Relaxed structures: TiMoNiGa5

In TiMoNiGa5, every Ti atom was replaced by Hf or Ta. Each began in the structure of TiMoNiGa5, and the atoms and the lattice relaxed within its symmetry.

HfMoNiGa5 (Pmm2), relaxed in PBEsol (VASP):
{"group": "Pmm2", "cell": {"a": 3.668, "b": 3.754, "c": 8.748}, "sites": [["Ga", "1a", 0, 0, 0.4458], ["Ga", "1b", 0, 0.5, 0.7608], ["Ga", "1c", 0.5, 0, 0.2407], ["Ga", "1c", 0.5, 0, 0.7615], ["Ga", "1d", 0.5, 0.5, 0.0356], ["Hf", "1d", 0.5, 0.5, 0.506], ["Mo", "1a", 0, 0, 0.9989], ["Ni", "1b", 0, 0.5, 0.2507]]}

TaMoNiGa5 (Pmm2), relaxed in PBEsol (VASP):
{"group": "Pmm2", "cell": {"a": 3.618, "b": 3.682, "c": 8.717}, "sites": [["Ga", "1a", 0, 0, 0.4571], ["Ga", "1b", 0, 0.5, 0.7543], ["Ga", "1c", 0.5, 0, 0.246], ["Ga", "1c", 0.5, 0, 0.7553], ["Ga", "1d", 0.5, 0.5, 0.0378], ["Mo", "1a", 0, 0, 0.9907], ["Ni", "1b", 0, 0.5, 0.2494], ["Ta", "1d", 0.5, 0.5, 0.5093]]}
